Relaxed structures: InGa3As4

In InGa3As4, a fraction x of the As atoms was replaced by N. Every composition used one cell of 8 atoms with 4 of these sites, and the atoms and the lattice relaxed.

InGa3As3N (Pm), relaxed in r2SCAN:
{"group": "Pm", "cell": {"a": 6.339, "b": 3.891, "c": 6.707, "beta": 90.28}, "sites": [["As", "1a", 0.3657, 0, 0.3192], ["As", "1a", 0.9004, 0, 0.6795], ["As", "1b", 0.863, 0.5, 0.1521], ["Ga", "1a", 0.9829, 0, 0.3296], ["Ga", "1b", 0.0581, 0.5, 0.8402], ["Ga", "1b", 0.4765, 0.5, 0.1246], ["In", "1a", 0.4808, 0, 0.7059], ["N", "1b", 0.3686, 0.5, 0.8489]]}

InGa3As3N (Pm), relaxed in PBEsol:
{"group": "Pm", "cell": {"a": 6.326, "b": 3.882, "c": 6.697, "beta": 90.17}, "sites": [["As", "1a", 0.3658, 0, 0.3202], ["As", "1a", 0.9001, 0, 0.6803], ["As", "1b", 0.8626, 0.5, 0.1512], ["Ga", "1a", 0.9819, 0, 0.33], ["Ga", "1b", 0.0592, 0.5, 0.8398], ["Ga", "1b", 0.476, 0.5, 0.1241], ["In", "1a", 0.4809, 0, 0.7064], ["N", "1b", 0.3696, 0.5, 0.8479]]}

InGa3As3N (Pm), relaxed in HSE06:
{"group": "Pm", "cell": {"a": 6.342, "b": 3.895, "c": 6.716, "beta": 90.24}, "sites": [["As", "1a", 0.3658, 0, 0.32], ["As", "1a", 0.8996, 0, 0.6802], ["As", "1b", 0.8631, 0.5, 0.1518], ["Ga", "1a", 0.9823, 0, 0.3301], ["Ga", "1b", 0.0592, 0.5, 0.84], ["Ga", "1b", 0.476, 0.5, 0.1239], ["In", "1a", 0.4807, 0, 0.7059], ["N", "1b", 0.3694, 0.5, 0.8481]]}

InGa3As2N2 (Pm), relaxed in r2SCAN:
{"group": "Pm", "cell": {"a": 6.074, "b": 3.605, "c": 6.387, "beta": 91.38}, "sites": [["As", "1b", 0.36, 0.5, 0.1505], ["As", "1b", 0.8645, 0.5, 0.8268], ["Ga", "1a", 0.036, 0, 0.6366], ["Ga", "1b", 0.4591, 0.5, 0.7892], ["Ga", "1b", 0.9709, 0.5, 0.2082], ["In", "1a", 0.5436, 0, 0.3736], ["N", "1a", 0.3609, 0, 0.6643], ["N", "1a", 0.9009, 0, 0.3507]]}

InGa3As2N2 (Pm), relaxed in r2SCAN+D4:
{"group": "Pm", "cell": {"a": 6.056, "b": 3.591, "c": 6.36, "beta": 91.43}, "sites": [["As", "1b", 0.3597, 0.5, 0.1505], ["As", "1b", 0.8642, 0.5, 0.8268], ["Ga", "1a", 0.0361, 0, 0.6368], ["Ga", "1b", 0.4591, 0.5, 0.7893], ["Ga", "1b", 0.9708, 0.5, 0.2079], ["In", "1a", 0.544, 0, 0.3737], ["N", "1a", 0.3609, 0, 0.6646], ["N", "1a", 0.9012, 0, 0.3504]]}

InGa3As2N2 (Pm), relaxed in HSE06:
{"group": "Pm", "cell": {"a": 6.062, "b": 3.616, "c": 6.38, "beta": 91.41}, "sites": [["As", "1b", 0.3612, 0.5, 0.1524], ["As", "1b", 0.8648, 0.5, 0.8263], ["Ga", "1a", 0.0365, 0, 0.6357], ["Ga", "1b", 0.458, 0.5, 0.7897], ["Ga", "1b", 0.9708, 0.5, 0.2084], ["In", "1a", 0.543, 0, 0.3732], ["N", "1a", 0.3617, 0, 0.6641], ["N", "1a", 0.8999, 0, 0.3503]]}

InGa3AsN3 (Pm), relaxed in PBEsol:
{"group": "Pm", "cell": {"a": 5.74, "b": 3.425, "c": 5.999, "beta": 90.33}, "sites": [["As", "1b", 0.8521, 0.5, 0.16], ["Ga", "1a", 0.0252, 0, 0.3682], ["Ga", "1b", 0.0263, 0.5, 0.8022], ["Ga", "1b", 0.4345, 0.5, 0.1647], ["In", "1a", 0.5215, 0, 0.6684], ["N", "1a", 0.3608, 0, 0.3284], ["N", "1a", 0.9097, 0, 0.6688], ["N", "1b", 0.3658, 0.5, 0.8393]]}

InGa3AsN3 (Pm), relaxed in HSE06:
{"group": "Pm", "cell": {"a": 5.722, "b": 3.45, "c": 5.986, "beta": 90.26}, "sites": [["As", "1b", 0.854, 0.5, 0.1624], ["Ga", "1a", 0.024, 0, 0.367], ["Ga", "1b", 0.0252, 0.5, 0.8026], ["Ga", "1b", 0.4357, 0.5, 0.1646], ["In", "1a", 0.5206, 0, 0.6684], ["N", "1a", 0.3609, 0, 0.3281], ["N", "1a", 0.9093, 0, 0.6692], ["N", "1b", 0.3663, 0.5, 0.8377]]}

InGa3N4 (Pm), relaxed in r2SCAN:
{"group": "Pm", "cell": {"a": 5.322, "b": 3.263, "c": 5.693, "beta": 90.12}, "sites": [["Ga", "1a", 0.9986, 0, 0.6726], ["Ga", "1b", 0.001, 0.5, 0.1602], ["Ga", "1b", 0.496, 0.5, 0.8337], ["In", "1a", 0.4994, 0, 0.3355], ["N", "1a", 0.3668, 0, 0.6875], ["N", "1a", 0.9042, 0, 0.3351], ["N", "1b", 0.3616, 0.5, 0.1433], ["N", "1b", 0.8684, 0.5, 0.8321]]}
